Relaxed structures from a DFT study of S on Si's site in Si (Fd-3m)

They can include metastable forms and reference structures, such as a clean host or a free molecule. Learned potentials proposed many of the starting structures, and made any amorphous part.

A periodic cell (SSi53, charge +2), relaxed in r2SCAN:
54
Lattice="8.1665 -8.1665 0 8.1665 0 8.1665 0 -8.1665 8.1665" pbc="T T T"
Si 4.766 -3.401 2.042
Si 7.454 -6.093 2.078
Si 2.079 -0.715 2.084
Si 8.801 -10.214 3.409
Si 6.118 -7.532 3.409
Si 3.4 -4.766 3.386
Si 4.772 -6.101 4.745
Si 2.065 -3.394 4.744
Si 7.468 -3.408 4.743
Si 4.759 -0.701 4.745
Si 7.484 -8.85 4.788
Si 10.212 -6.121 4.786
Si 8.817 -12.92 6.112
Si 6.119 -10.214 6.136
Si 11.562 -10.197 6.124
Si 3.414 -7.518 6.113
Si 8.848 -7.485 6.132
Si 6.136 -4.77 6.124
Si 2.098 -6.069 7.437
Si 4.766 -3.4 7.448
Si 7.425 -0.737 7.434
Si 7.496 -11.553 7.487
Si 4.782 -8.838 7.488
Si 10.207 -8.843 7.479
Si 7.491 -6.125 7.479
Si 12.915 -6.131 7.488
Si 10.2 -3.415 7.488
S 8.852 -15.643 8.811
Si 6.126 -12.929 8.815
Si 3.406 -10.207 8.816
Si 8.852 -10.196 8.847
Si 6.138 -7.48 8.847
Si 11.559 -7.489 8.848
Si 8.844 -4.772 8.848
Si 11.587 -12.913 8.893
Si 14.275 -10.223 8.896
Si 10.211 -11.542 10.204
Si 12.901 -8.85 10.206
Si 7.491 -8.843 10.195
Si 4.793 -6.121 10.205
Si 10.206 -6.126 10.196
Si 7.483 -3.431 10.206
Si 11.578 -15.606 11.575
Si 8.892 -12.925 11.573
Si 14.285 -12.925 11.591
Si 6.131 -10.202 11.553
Si 11.573 -10.214 11.591
Si 8.847 -7.484 11.555
Si 12.929 -11.569 12.942
Si 10.2 -8.838 12.908
Si 7.495 -6.131 12.908
Si 14.28 -15.618 14.278
Si 11.573 -12.924 14.304
Si 8.877 -10.216 14.278

A periodic cell (SSi53), relaxed in r2SCAN:
54
Lattice="8.1665 -8.1665 0 8.1665 0 8.1665 0 -8.1665 8.1665" pbc="T T T"
Si 4.758 -3.408 2.046
Si 2.158 -0.801 2.044
Si 7.366 -5.998 2.051
Si 8.856 -10.224 3.391
Si 6.111 -7.476 3.391
Si 3.397 -4.771 3.406
Si 7.487 -8.847 4.72
Si 10.196 -6.135 4.72
Si 4.747 -6.131 4.771
Si 2.037 -3.421 4.77
Si 7.475 -3.397 4.767
Si 4.765 -0.69 4.767
Si 8.813 -12.954 6.135
Si 6.127 -10.204 6.095
Si 11.562 -10.215 6.126
Si 3.378 -7.518 6.135
Si 8.841 -7.492 6.102
Si 6.118 -4.769 6.126
Si 7.476 -0.697 7.435
Si 7.466 -11.564 7.462
Si 4.767 -8.866 7.463
Si 10.198 -8.849 7.47
Si 2.023 -6.139 7.465
Si 7.483 -6.134 7.47
Si 12.92 -6.118 7.464
Si 4.752 -3.413 7.482
Si 10.217 -3.416 7.462
S 8.83 -15.672 8.837
Si 6.085 -12.898 8.822
Si 3.433 -10.248 8.821
Si 8.836 -10.215 8.832
Si 6.118 -7.497 8.833
Si 11.563 -7.485 8.832
Si 8.848 -4.77 8.831
Si 11.546 -12.952 8.877
Si 14.295 -10.205 8.868
Si 10.191 -11.566 10.205
Si 7.476 -8.857 10.19
Si 12.919 -8.841 10.2
Si 4.766 -6.142 10.205
Si 10.209 -6.124 10.192
Si 7.491 -3.415 10.199
Si 8.841 -7.492 11.548
Si 11.572 -15.676 11.558
Si 8.824 -12.922 11.561
Si 14.287 -12.935 11.563
Si 6.12 -10.211 11.569
Si 11.565 -10.212 11.563
Si 12.925 -11.575 12.915
Si 10.2 -8.852 12.902
Si 7.48 -6.134 12.902
Si 14.298 -15.641 14.293
Si 11.557 -12.946 14.263
Si 8.863 -10.204 14.292

A periodic cell (SSi53, charge +1, atomic moments summing to 0.3 μB), relaxed in r2SCAN:
54
Lattice="8.1665 -8.1665 0 8.1665 0 8.1665 0 -8.1665 8.1665" pbc="T T T"
Si 4.766 -3.401 2.05
Si 7.41 -6.038 2.063
Si 2.128 -0.76 2.066
Si 8.835 -10.216 3.404
Si 6.119 -7.498 3.402
Si 3.401 -4.766 3.401
Si 7.49 -8.844 4.755
Si 4.763 -6.112 4.762
Si 10.206 -6.126 4.755
Si 2.055 -3.405 4.762
Si 7.474 -3.398 4.76
Si 4.767 -0.692 4.761
Si 8.819 -12.932 6.127
Si 6.127 -10.205 6.117
Si 11.566 -10.203 6.13
Si 3.401 -7.513 6.127
Si 8.848 -7.485 6.12
Si 6.13 -4.766 6.129
Si 7.455 -0.712 7.439
Si 7.484 -11.553 7.479
Si 4.779 -8.848 7.48
Si 10.206 -8.841 7.477
Si 2.064 -6.1 7.455
Si 7.492 -6.126 7.477
Si 12.919 -6.121 7.48
Si 4.763 -3.403 7.471
Si 10.212 -3.413 7.48
S 8.844 -15.654 8.831
Si 6.106 -12.907 8.823
Si 3.426 -10.227 8.823
Si 8.849 -10.201 8.843
Si 6.133 -7.483 8.843
Si 11.565 -7.485 8.844
Si 8.848 -4.768 8.844
Si 11.57 -12.929 8.889
Si 14.289 -10.21 8.886
Si 10.204 -11.55 10.208
Si 7.487 -8.845 10.195
Si 12.914 -8.842 10.208
Si 4.783 -6.129 10.209
Si 10.211 -6.122 10.198
Si 7.491 -3.418 10.207
Si 11.58 -15.64 11.571
Si 8.858 -12.918 11.57
Si 14.29 -12.927 11.581
Si 6.131 -10.201 11.564
Si 11.571 -10.209 11.581
Si 8.848 -7.484 11.555
Si 12.93 -11.569 12.93
Si 10.203 -8.84 12.91
Si 7.492 -6.13 12.91
Si 14.292 -15.626 14.29
Si 11.568 -12.931 14.284
Si 8.874 -10.207 14.29

A periodic cell (SSi127), relaxed in r2SCAN:
128
Lattice="10.8887 -10.8887 0 10.8887 0 10.8887 0 -10.8887 10.8887" pbc="T T T"
Si 7.481 -6.121 2.044
Si 4.768 -3.407 2.044
Si 10.094 -8.72 2.103
Si 2.162 -0.796 2.098
Si 11.571 -12.938 3.405
Si 8.84 -10.205 3.405
Si 6.127 -7.487 3.407
Si 3.402 -4.761 3.406
Si 10.208 -11.569 4.754
Si 7.486 -8.846 4.769
Si 12.931 -8.845 4.752
Si 4.763 -6.125 4.767
Si 10.205 -6.125 4.771
Si 2.043 -3.403 4.769
Si 7.485 -3.403 4.766
Si 4.763 -0.683 4.769
Si 11.565 -15.655 6.138
Si 8.848 -12.93 6.122
Si 14.287 -12.927 6.13
Si 6.123 -10.213 6.138
Si 11.57 -10.208 6.118
Si 3.402 -7.486 6.137
Si 8.85 -7.49 6.13
Si 6.124 -4.765 6.133
Si 10.203 -14.289 7.489
Si 7.489 -11.575 7.489
Si 12.927 -11.566 7.487
Si 4.754 -8.847 7.5
Si 10.211 -8.85 7.487
Si 15.649 -8.842 7.488
Si 2.041 -6.134 7.5
Si 7.487 -6.127 7.489
Si 12.934 -6.129 7.487
Si 4.761 -3.401 7.489
Si 10.206 -3.395 7.499
Si 7.494 -0.683 7.499
Si 8.838 -15.647 8.848
Si 6.13 -12.94 8.848
Si 11.566 -12.929 8.849
Si 8.848 -10.211 8.849
Si 14.29 -10.206 8.849
Si 11.571 -7.488 8.849
Si 11.543 -18.385 8.854
Si 14.29 -15.657 8.854
Si 17.016 -12.931 8.854
Si 3.393 -10.234 8.854
Si 6.12 -7.487 8.854
Si 8.846 -4.761 8.854
Si 10.189 -0.705 10.15
Si 10.198 -17.005 10.202
Si 7.483 -14.294 10.215
Si 12.928 -14.292 10.207
Si 4.772 -11.579 10.202
Si 10.206 -11.571 10.21
Si 15.652 -11.568 10.207
Si 2.052 -8.836 10.168
Si 7.485 -8.849 10.207
Si 12.931 -8.847 10.21
Si 18.369 -8.837 10.202
Si 4.752 -6.136 10.215
Si 10.21 -6.125 10.207
Si 15.654 -6.123 10.213
Si 7.495 -3.394 10.214
Si 12.94 -3.41 10.2
S 11.568 -21.103 11.543
Si 14.271 -18.395 11.594
Si 8.817 -18.342 11.552
Si 6.122 -15.654 11.585
Si 11.564 -15.653 11.569
Si 17.012 -15.654 11.589
Si 3.434 -12.961 11.551
Si 8.845 -12.932 11.574
Si 14.289 -12.928 11.569
Si 19.753 -12.913 11.591
Si 6.125 -10.213 11.568
Si 11.568 -10.209 11.573
Si 17.012 -10.203 11.567
Si 8.849 -7.488 11.569
Si 14.292 -7.486 11.572
Si 11.574 -4.765 11.568
Si 12.924 -17.009 12.935
Si 10.206 -14.292 12.933
Si 15.646 -14.287 12.935
Si 7.485 -11.571 12.933
Si 12.93 -11.57 12.932
Si 18.371 -11.561 12.933
Si 4.768 -8.854 12.934
Si 10.207 -8.847 12.932
Si 15.652 -8.845 12.933
Si 7.49 -6.131 12.935
Si 12.933 -6.125 12.932
Si 10.215 -3.407 12.933
Si 14.301 -21.099 14.295
Si 11.567 -18.361 14.298
Si 17.012 -18.378 14.296
Si 8.847 -15.656 14.295
Si 14.288 -15.653 14.297
Si 19.737 -15.652 14.295
Si 6.121 -12.93 14.295
Si 11.568 -12.93 14.296
Si 17.015 -12.928 14.295
Si 8.847 -10.209 14.295
Si 14.29 -10.208 14.295
Si 11.57 -7.487 14.295
Si 15.651 -17.015 15.651
Si 12.925 -14.294 15.655
Si 18.375 -14.291 15.651
Si 10.204 -11.573 15.656
Si 15.653 -11.567 15.654
Si 7.483 -8.852 15.655
Si 12.934 -8.844 15.656
Si 10.211 -6.125 15.654
Si 17.012 -21.097 17.028
Si 14.289 -18.376 17.011
Si 19.731 -18.372 17.01
Si 11.568 -15.653 17.028
Si 17.012 -15.654 17.014
Si 8.847 -12.931 17.025
Si 14.294 -12.935 17.009
Si 11.569 -10.209 17.011
Si 18.373 -17.013 18.373
Si 15.653 -14.293 18.373
Si 12.935 -11.574 18.36
Si 10.203 -8.843 18.361
Si 19.742 -21.075 19.738
Si 17.007 -18.367 19.736
Si 14.298 -15.66 19.735
Si 11.593 -12.926 19.735

A periodic cell (SSi127, charge +2), relaxed in r2SCAN:
128
Lattice="10.8887 -10.8887 0 10.8887 0 10.8887 0 -10.8887 10.8887" pbc="T T T"
Si 10.156 -8.794 2.088
Si 7.483 -6.123 2.06
Si 4.767 -3.407 2.06
Si 2.097 -0.735 2.092
Si 11.535 -12.937 3.412
Si 8.841 -10.242 3.41
Si 6.116 -7.491 3.399
Si 3.398 -4.773 3.399
Si 10.206 -11.571 4.787
Si 7.486 -8.832 4.763
Si 12.932 -8.846 4.787
Si 4.766 -6.123 4.765
Si 10.191 -6.125 4.764
Si 2.057 -3.404 4.764
Si 7.483 -3.406 4.766
Si 4.764 -0.698 4.765
Si 11.561 -15.652 6.125
Si 8.839 -12.938 6.133
Si 14.286 -12.927 6.133
Si 6.126 -10.216 6.125
Si 11.569 -10.209 6.136
Si 3.399 -7.489 6.117
Si 8.85 -7.491 6.133
Si 6.124 -4.765 6.127
Si 10.209 -14.291 7.49
Si 7.486 -11.568 7.49
Si 12.928 -11.568 7.495
Si 4.765 -8.832 7.484
Si 10.209 -8.849 7.495
Si 15.65 -8.849 7.49
Si 2.057 -6.124 7.484
Si 7.485 -6.125 7.485
Si 12.928 -6.127 7.49
Si 4.764 -3.404 7.486
Si 10.191 -3.406 7.484
Si 7.483 -0.698 7.484
Si 11.538 -18.365 8.84
Si 8.84 -15.648 8.843
Si 6.129 -12.937 8.843
Si 11.566 -12.929 8.85
Si 3.411 -10.238 8.841
Si 8.848 -10.211 8.85
Si 14.289 -10.206 8.85
Si 11.571 -7.488 8.85
Si 14.287 -15.646 8.851
Si 17.006 -12.927 8.851
Si 6.131 -7.49 8.851
Si 8.85 -4.771 8.851
Si 10.209 -16.994 10.209
Si 7.489 -14.289 10.212
Si 12.93 -14.284 10.21
Si 4.783 -11.568 10.209
Si 10.21 -11.567 10.212
Si 15.644 -11.57 10.21
Si 2.077 -8.809 10.166
Si 7.493 -8.847 10.21
Si 12.927 -8.85 10.212
Si 18.352 -8.848 10.208
Si 4.763 -6.126 10.194
Si 10.208 -6.133 10.21
Si 15.648 -6.128 10.213
Si 7.486 -3.403 10.194
Si 12.929 -3.424 10.208
Si 10.166 -0.721 10.16
Si 8.833 -18.363 11.535
Si 3.415 -12.944 11.536
S 11.569 -21.098 11.584
Si 14.295 -18.371 11.598
Si 6.124 -15.653 11.561
Si 17.013 -15.653 11.576
Si 11.572 -15.644 11.569
Si 8.849 -12.928 11.569
Si 14.29 -12.93 11.574
Si 19.731 -12.934 11.598
Si 6.134 -10.205 11.57
Si 11.568 -10.208 11.571
Si 17.004 -10.212 11.57
Si 8.847 -7.486 11.574
Si 14.288 -7.489 11.569
Si 11.565 -4.773 11.57
Si 12.932 -16.996 12.932
Si 10.212 -14.285 12.929
Si 15.651 -14.292 12.931
Si 7.492 -11.566 12.929
Si 12.928 -11.568 12.93
Si 18.356 -11.573 12.932
Si 15.645 -8.852 12.929
Si 4.781 -8.845 12.932
Si 10.209 -8.849 12.93
Si 7.486 -6.126 12.931
Si 12.926 -6.132 12.929
Si 10.205 -3.421 12.932
Si 14.299 -21.064 14.302
Si 11.602 -18.368 14.301
Si 17.018 -18.369 14.3
Si 19.729 -15.658 14.3
Si 8.851 -15.644 14.287
Si 14.296 -15.648 14.3
Si 6.134 -12.927 14.288
Si 11.572 -12.929 14.291
Si 17.007 -12.937 14.3
Si 8.848 -10.205 14.291
Si 14.289 -10.212 14.291
Si 11.565 -7.488 14.291
Si 10.21 -11.568 15.647
Si 12.928 -8.849 15.647
Si 15.654 -17.012 15.656
Si 12.928 -14.29 15.653
Si 18.372 -14.294 15.656
Si 15.649 -11.568 15.654
Si 7.488 -8.849 15.653
Si 10.209 -6.128 15.653
Si 17.011 -21.089 17.013
Si 14.298 -18.367 17.022
Si 19.729 -18.37 17.011
Si 11.576 -15.655 17.013
Si 17.012 -15.653 17.017
Si 8.85 -12.927 17.005
Si 14.295 -12.936 17.012
Si 11.569 -10.209 17.006
Si 18.373 -17.013 18.376
Si 15.653 -14.292 18.376
Si 12.93 -11.569 18.359
Si 10.208 -8.847 18.358
Si 19.724 -21.066 19.727
Si 17.007 -18.367 19.731
Si 14.297 -15.658 19.731
Si 11.599 -12.941 19.727

A periodic cell (SSi127), relaxed in r2SCAN:
128
Lattice="10.8887 -10.8887 0 10.8887 0 10.8887 0 -10.8887 10.8887" pbc="T T T"
Si 7.484 -6.123 2.049
Si 4.763 -3.404 2.049
Si 10.124 -8.765 2.128
Si 2.124 -0.763 2.117
Si 11.553 -12.932 3.408
Si 8.841 -10.223 3.412
Si 6.122 -7.488 3.405
Si 3.4 -4.765 3.404
Si 10.204 -11.572 4.774
Si 7.484 -8.847 4.766
Si 12.932 -8.844 4.773
Si 4.762 -6.126 4.77
Si 10.206 -6.124 4.767
Si 2.043 -3.401 4.764
Si 7.485 -3.403 4.77
Si 4.761 -0.683 4.764
Si 11.565 -15.654 6.128
Si 8.843 -12.934 6.129
Si 14.287 -12.927 6.126
Si 6.122 -10.21 6.129
Si 11.568 -10.208 6.125
Si 3.401 -7.488 6.133
Si 8.849 -7.489 6.126
Si 6.124 -4.764 6.131
Si 10.208 -14.292 7.49
Si 7.485 -11.57 7.488
Si 12.928 -11.568 7.49
Si 4.759 -8.851 7.495
Si 10.209 -8.849 7.49
Si 15.652 -8.848 7.489
Si 2.04 -6.129 7.495
Si 7.486 -6.127 7.492
Si 12.93 -6.125 7.488
Si 4.761 -3.402 7.491
Si 10.209 -3.4 7.495
Si 7.489 -0.682 7.495
Si 11.555 -18.377 8.849
Si 8.843 -15.653 8.845
Si 6.127 -12.935 8.843
Si 11.568 -12.931 8.849
Si 3.402 -10.225 8.847
Si 8.846 -10.209 8.849
Si 14.291 -10.208 8.849
Si 11.569 -7.486 8.849
Si 14.289 -15.657 8.853
Si 17.015 -12.93 8.853
Si 6.119 -7.488 8.853
Si 8.847 -4.761 8.852
Si 10.206 -17.009 10.208
Si 7.488 -14.29 10.21
Si 12.93 -14.292 10.211
Si 4.772 -11.573 10.206
Si 10.208 -11.569 10.21
Si 15.652 -11.57 10.211
Si 2.082 -8.816 10.164
Si 7.484 -8.848 10.21
Si 12.929 -8.848 10.209
Si 18.367 -8.846 10.209
Si 4.754 -6.134 10.215
Si 10.207 -6.125 10.211
Si 15.65 -6.128 10.21
Si 7.494 -3.394 10.214
Si 12.933 -3.413 10.206
Si 10.171 -0.724 10.161
S 11.568 -21.093 11.532
Si 8.836 -18.365 11.558
Si 14.282 -18.384 11.586
Si 6.124 -15.652 11.563
Si 11.568 -15.651 11.572
Si 17.013 -15.652 11.57
Si 3.411 -12.94 11.553
Si 8.848 -12.928 11.571
Si 14.291 -12.931 11.571
Si 19.743 -12.922 11.587
Si 6.125 -10.209 11.571
Si 11.569 -10.208 11.571
Si 17.011 -10.208 11.572
Si 8.846 -7.486 11.571
Si 14.289 -7.489 11.571
Si 11.569 -4.767 11.571
Si 12.93 -17.011 12.935
Si 10.209 -14.289 12.934
Si 15.652 -14.292 12.932
Si 7.488 -11.568 12.934
Si 12.93 -11.571 12.932
Si 18.37 -11.569 12.936
Si 4.768 -8.846 12.936
Si 10.207 -8.847 12.932
Si 15.649 -8.849 12.935
Si 7.485 -6.125 12.931
Si 12.929 -6.128 12.935
Si 10.207 -3.408 12.934
Si 14.292 -21.081 14.297
Si 11.582 -18.37 14.3
Si 17.015 -18.372 14.293
Si 8.849 -15.65 14.293
Si 14.293 -15.652 14.292
Si 19.732 -15.654 14.293
Si 6.126 -12.928 14.292
Si 11.57 -12.929 14.294
Si 17.012 -12.933 14.292
Si 8.849 -10.208 14.293
Si 14.289 -10.21 14.294
Si 11.568 -7.489 14.294
Si 15.652 -17.014 15.652
Si 12.93 -14.293 15.652
Si 18.373 -14.292 15.653
Si 10.207 -11.571 15.657
Si 15.654 -11.569 15.653
Si 7.485 -8.849 15.652
Si 12.931 -8.847 15.657
Si 10.209 -6.124 15.653
Si 17.015 -21.094 17.017
Si 14.294 -18.371 17.017
Si 19.733 -18.372 17.008
Si 17.013 -15.653 17.011
Si 11.571 -15.65 17.017
Si 8.848 -12.93 17.021
Si 14.294 -12.933 17.006
Si 11.569 -10.209 17.013
Si 18.374 -17.014 18.372
Si 15.652 -14.292 18.371
Si 12.935 -11.575 18.368
Si 10.204 -8.844 18.369
Si 19.735 -21.082 19.737
Si 17.012 -18.371 19.733
Si 14.295 -15.655 19.732
Si 11.586 -12.932 19.736

A periodic cell (SSi127, charge +1, atomic moments summing to 0.3 μB), relaxed in r2SCAN:
128
Lattice="10.8887 -10.8887 0 10.8887 0 10.8887 0 -10.8887 10.8887" pbc="T T T"
Si 10.136 -8.775 2.111
Si 7.484 -6.124 2.053
Si 4.765 -3.405 2.052
Si 2.116 -0.754 2.11
Si 11.55 -12.942 3.411
Si 8.834 -10.227 3.412
Si 6.119 -7.49 3.403
Si 3.399 -4.769 3.403
Si 10.21 -11.568 4.771
Si 7.483 -8.839 4.77
Si 12.928 -8.849 4.773
Si 4.763 -6.126 4.77
Si 10.199 -6.124 4.769
Si 2.05 -3.405 4.769
Si 7.486 -3.402 4.769
Si 4.764 -0.69 4.769
Si 11.566 -15.657 6.13
Si 8.845 -12.932 6.123
Si 14.29 -12.93 6.133
Si 6.12 -10.211 6.13
Si 11.568 -10.209 6.13
Si 3.396 -7.493 6.125
Si 8.847 -7.487 6.132
Si 6.124 -4.764 6.128
Si 10.21 -14.288 7.484
Si 7.489 -11.567 7.485
Si 12.929 -11.569 7.49
Si 15.648 -8.85 7.485
Si 4.76 -8.84 7.493
Si 10.208 -8.848 7.49
Si 2.05 -6.13 7.494
Si 7.483 -6.124 7.492
Si 12.927 -6.129 7.485
Si 4.765 -3.406 7.492
Si 10.2 -3.401 7.492
Si 7.488 -0.689 7.493
Si 11.544 -18.373 8.847
Si 8.842 -15.646 8.84
Si 6.131 -12.934 8.84
Si 11.567 -12.928 8.849
Si 3.405 -10.234 8.845
Si 8.849 -10.21 8.849
Si 14.289 -10.206 8.849
Si 11.571 -7.489 8.849
Si 14.287 -15.65 8.855
Si 17.01 -12.927 8.855
Si 6.127 -7.491 8.855
Si 8.851 -4.767 8.855
Si 10.203 -17 10.207
Si 7.487 -14.29 10.21
Si 12.928 -14.286 10.212
Si 4.778 -11.574 10.207
Si 10.21 -11.568 10.212
Si 15.647 -11.567 10.212
Si 2.077 -8.814 10.164
Si 7.491 -8.849 10.212
Si 12.928 -8.849 10.212
Si 18.36 -8.843 10.207
Si 4.758 -6.13 10.204
Si 10.21 -6.131 10.212
Si 15.651 -6.127 10.21
Si 7.488 -3.401 10.204
Si 12.934 -3.418 10.207
Si 10.171 -0.719 10.161
S 11.569 -21.092 11.542
Si 3.413 -12.941 11.55
Si 8.836 -18.365 11.551
Si 14.288 -18.378 11.592
Si 6.125 -15.653 11.568
Si 17.012 -15.654 11.573
Si 11.57 -15.649 11.57
Si 8.848 -12.929 11.569
Si 14.291 -12.93 11.574
Si 19.736 -12.929 11.59
Si 6.128 -10.207 11.57
Si 11.569 -10.209 11.574
Si 17.01 -10.21 11.57
Si 8.848 -7.487 11.574
Si 14.29 -7.487 11.569
Si 11.567 -4.767 11.57
Si 12.932 -17.002 12.934
Si 10.21 -14.288 12.93
Si 15.653 -14.292 12.931
Si 7.489 -11.568 12.93
Si 12.93 -11.569 12.933
Si 18.364 -11.572 12.933
Si 4.775 -8.845 12.933
Si 10.209 -8.848 12.933
Si 15.649 -8.85 12.93
Si 7.486 -6.125 12.93
Si 12.928 -6.128 12.93
Si 10.205 -3.413 12.933
Si 14.302 -21.077 14.3
Si 11.589 -18.364 14.3
Si 17.017 -18.37 14.296
Si 19.731 -15.656 14.296
Si 8.85 -15.647 14.291
Si 14.295 -15.648 14.296
Si 6.13 -12.927 14.291
Si 11.571 -12.93 14.293
Si 17.01 -12.934 14.296
Si 8.847 -10.207 14.293
Si 14.292 -10.21 14.293
Si 11.567 -7.485 14.293
Si 12.927 -8.851 15.65
Si 15.652 -17.014 15.652
Si 12.929 -14.292 15.653
Si 18.374 -14.291 15.652
Si 10.211 -11.566 15.65
Si 15.653 -11.569 15.654
Si 7.486 -8.848 15.653
Si 10.209 -6.124 15.653
Si 17.017 -21.094 17.017
Si 14.293 -18.372 17.013
Si 19.729 -18.368 17.01
Si 17.013 -15.652 17.01
Si 11.572 -15.649 17.017
Si 8.853 -12.925 17.013
Si 14.297 -12.936 17.009
Si 11.569 -10.208 17.015
Si 18.371 -17.011 18.374
Si 15.655 -14.294 18.374
Si 12.934 -11.575 18.363
Si 10.203 -8.843 18.364
Si 19.732 -21.074 19.734
Si 17.007 -18.371 19.729
Si 14.295 -15.659 19.728
Si 11.593 -12.934 19.734

A periodic cell (SSi53, charge +2), relaxed in HSE06:
54
Lattice="8.1665 -8.1665 0 8.1665 0 8.1665 0 -8.1665 8.1665" pbc="T T T"
Si 4.766 -3.401 2.042
Si 7.454 -6.093 2.078
Si 2.079 -0.715 2.084
Si 8.801 -10.214 3.409
Si 6.118 -7.532 3.409
Si 3.4 -4.766 3.386
Si 4.772 -6.101 4.745
Si 2.065 -3.394 4.744
Si 7.468 -3.408 4.743
Si 4.759 -0.701 4.745
Si 7.484 -8.85 4.788
Si 10.212 -6.121 4.786
Si 8.817 -12.92 6.112
Si 6.119 -10.214 6.136
Si 11.562 -10.197 6.124
Si 3.414 -7.518 6.113
Si 8.848 -7.485 6.132
Si 6.136 -4.77 6.124
Si 2.098 -6.069 7.437
Si 4.766 -3.4 7.448
Si 7.425 -0.737 7.434
Si 7.496 -11.553 7.487
Si 4.782 -8.838 7.488
Si 10.207 -8.843 7.479
Si 7.491 -6.125 7.479
Si 12.915 -6.131 7.488
Si 10.2 -3.415 7.488
S 8.852 -15.643 8.811
Si 6.126 -12.929 8.815
Si 3.406 -10.207 8.816
Si 8.852 -10.196 8.847
Si 6.138 -7.48 8.847
Si 11.559 -7.489 8.848
Si 8.844 -4.772 8.848
Si 11.587 -12.913 8.893
Si 14.275 -10.223 8.896
Si 10.211 -11.542 10.204
Si 12.901 -8.85 10.206
Si 7.491 -8.843 10.195
Si 4.793 -6.121 10.205
Si 10.206 -6.126 10.196
Si 7.483 -3.431 10.206
Si 11.578 -15.606 11.575
Si 8.892 -12.925 11.573
Si 14.285 -12.925 11.591
Si 6.131 -10.202 11.553
Si 11.573 -10.214 11.591
Si 8.847 -7.484 11.555
Si 12.929 -11.569 12.942
Si 10.2 -8.838 12.908
Si 7.495 -6.131 12.908
Si 14.28 -15.618 14.278
Si 11.573 -12.924 14.304
Si 8.877 -10.216 14.278

A periodic cell (SSi53, charge +1, net moment 1 μB), relaxed in HSE06:
54
Lattice="8.1665 -8.1665 0 8.1665 0 8.1665 0 -8.1665 8.1665" pbc="T T T"
Si 4.766 -3.401 2.05
Si 7.41 -6.038 2.063
Si 2.128 -0.76 2.066
Si 8.835 -10.216 3.404
Si 6.119 -7.498 3.402
Si 3.401 -4.766 3.401
Si 7.49 -8.844 4.755
Si 4.763 -6.112 4.762
Si 10.206 -6.126 4.755
Si 2.055 -3.405 4.762
Si 7.474 -3.398 4.76
Si 4.767 -0.692 4.761
Si 8.819 -12.932 6.127
Si 6.127 -10.205 6.117
Si 11.566 -10.203 6.13
Si 3.401 -7.513 6.127
Si 8.848 -7.485 6.12
Si 6.13 -4.766 6.129
Si 7.455 -0.712 7.439
Si 7.484 -11.553 7.479
Si 4.779 -8.848 7.48
Si 10.206 -8.841 7.477
Si 2.064 -6.1 7.455
Si 7.492 -6.126 7.477
Si 12.919 -6.121 7.48
Si 4.763 -3.403 7.471
Si 10.212 -3.413 7.48
S 8.844 -15.654 8.831
Si 6.106 -12.907 8.823
Si 3.426 -10.227 8.823
Si 8.849 -10.201 8.843
Si 6.133 -7.483 8.843
Si 11.565 -7.485 8.844
Si 8.848 -4.768 8.844
Si 11.57 -12.929 8.889
Si 14.289 -10.21 8.886
Si 10.204 -11.55 10.208
Si 7.487 -8.845 10.195
Si 12.914 -8.842 10.208
Si 4.783 -6.129 10.209
Si 10.211 -6.122 10.198
Si 7.491 -3.418 10.207
Si 11.58 -15.64 11.571
Si 8.858 -12.918 11.57
Si 14.29 -12.927 11.581
Si 6.131 -10.201 11.564
Si 11.571 -10.209 11.581
Si 8.848 -7.484 11.555
Si 12.93 -11.569 12.93
Si 10.203 -8.84 12.91
Si 7.492 -6.13 12.91
Si 14.292 -15.626 14.29
Si 11.568 -12.931 14.284
Si 8.874 -10.207 14.29

A periodic cell (SSi53), relaxed in HSE06:
54
Lattice="8.1665 -8.1665 0 8.1665 0 8.1665 0 -8.1665 8.1665" pbc="T T T"
Si 4.758 -3.408 2.046
Si 2.158 -0.801 2.044
Si 7.366 -5.998 2.051
Si 8.856 -10.224 3.391
Si 6.111 -7.476 3.391
Si 3.397 -4.771 3.406
Si 7.487 -8.847 4.72
Si 10.196 -6.135 4.72
Si 4.747 -6.131 4.771
Si 2.037 -3.421 4.77
Si 7.475 -3.397 4.767
Si 4.765 -0.69 4.767
Si 8.813 -12.954 6.135
Si 6.127 -10.204 6.095
Si 11.562 -10.215 6.126
Si 3.378 -7.518 6.135
Si 8.841 -7.492 6.102
Si 6.118 -4.769 6.126
Si 7.476 -0.697 7.435
Si 7.466 -11.564 7.462
Si 4.767 -8.866 7.463
Si 10.198 -8.849 7.47
Si 2.023 -6.139 7.465
Si 7.483 -6.134 7.47
Si 12.92 -6.118 7.464
Si 4.752 -3.413 7.482
Si 10.217 -3.416 7.462
S 8.83 -15.672 8.837
Si 6.085 -12.898 8.822
Si 3.433 -10.248 8.821
Si 8.836 -10.215 8.832
Si 6.118 -7.497 8.833
Si 11.563 -7.485 8.832
Si 8.848 -4.77 8.831
Si 11.546 -12.952 8.877
Si 14.295 -10.205 8.868
Si 10.191 -11.566 10.205
Si 7.476 -8.857 10.19
Si 12.919 -8.841 10.2
Si 4.766 -6.142 10.205
Si 10.209 -6.124 10.192
Si 7.491 -3.415 10.199
Si 8.841 -7.492 11.548
Si 11.572 -15.676 11.558
Si 8.824 -12.922 11.561
Si 14.287 -12.935 11.563
Si 6.12 -10.211 11.569
Si 11.565 -10.212 11.563
Si 12.925 -11.575 12.915
Si 10.2 -8.852 12.902
Si 7.48 -6.134 12.902
Si 14.298 -15.641 14.293
Si 11.557 -12.946 14.263
Si 8.863 -10.204 14.292
